Relaxed structures: MgRhCoSi

One point defect at a time was put into MgRhCoSi: Co-on-Mg antisite; Mg-on-Co antisite. The perfect cell has 32 atoms. Its lattice was held, and the atoms relaxed.

A neutral Co-on-Mg antisite in MgRhCoSi (F-43m), 32-atom cell, spin-polarized, relaxed in r2SCAN (VASP):
{"group": "F-43m", "cell": {"a": 11.624}, "sites": [["Co", "4a", 0, 0, 0], ["Co", "16e", 0.1209, 0.1209, 0.1209], ["Co", "16e", 0.1251, 0.1251, 0.6251], ["Mg", "4b", 0, 0, 0.5], ["Mg", "24g", 0.0002, 0.25, 0.25], ["Rh", "16e", 0.1236, 0.1236, 0.8764], ["Rh", "16e", 0.1252, 0.1252, 0.3748], ["Si", "4c", 0.25, 0.25, 0.25], ["Si", "4d", 0.25, 0.25, 0.75], ["Si", "24f", 0, 0, 0.2508]]}

A neutral Co-on-Mg antisite in MgRhCoSi (F-43m), 32-atom cell, spin-polarized, relaxed in PBEsol (VASP):
{"group": "F-43m", "cell": {"a": 11.613}, "sites": [["Co", "4a", 0, 0, 0], ["Co", "16e", 0.1214, 0.1214, 0.1214], ["Co", "16e", 0.1252, 0.1252, 0.6252], ["Mg", "4b", 0, 0, 0.5], ["Mg", "24g", 0.0001, 0.25, 0.75], ["Rh", "16e", 0.1231, 0.1231, 0.8769], ["Rh", "16e", 0.1252, 0.1252, 0.3748], ["Si", "4c", 0.25, 0.25, 0.25], ["Si", "4d", 0.25, 0.25, 0.75], ["Si", "24f", 0, 0, 0.2478]]}

A neutral Mg-on-Co antisite in MgRhCoSi (F-43m), 32-atom cell, relaxed in r2SCAN (VASP):
{"group": "F-43m", "cell": {"a": 11.624}, "sites": [["Co", "4c", 0.25, 0.25, 0.25], ["Co", "24f", 0, 0, 0.2484], ["Mg", "4d", 0.25, 0.25, 0.75], ["Mg", "16e", 0.1213, 0.1213, 0.6213], ["Mg", "16e", 0.1263, 0.1263, 0.1263], ["Rh", "4a", 0, 0, 0], ["Rh", "4b", 0, 0, 0.5], ["Rh", "24g", 0.0009, 0.25, 0.75], ["Si", "16e", 0.1203, 0.1203, 0.8797], ["Si", "16e", 0.1272, 0.1272, 0.3728]]}

A neutral Mg-on-Co antisite in MgRhCoSi (F-43m), 32-atom cell, relaxed in PBEsol (VASP):
{"group": "F-43m", "cell": {"a": 11.613}, "sites": [["Co", "4c", 0.25, 0.25, 0.25], ["Co", "24f", 0, 0, 0.2484], ["Mg", "4d", 0.25, 0.25, 0.75], ["Mg", "16e", 0.1213, 0.1213, 0.6213], ["Mg", "16e", 0.1263, 0.1263, 0.1263], ["Rh", "4a", 0, 0, 0], ["Rh", "4b", 0, 0, 0.5], ["Rh", "24g", 0.0012, 0.25, 0.75], ["Si", "16e", 0.12, 0.12, 0.88], ["Si", "16e", 0.1271, 0.1271, 0.3729]]}
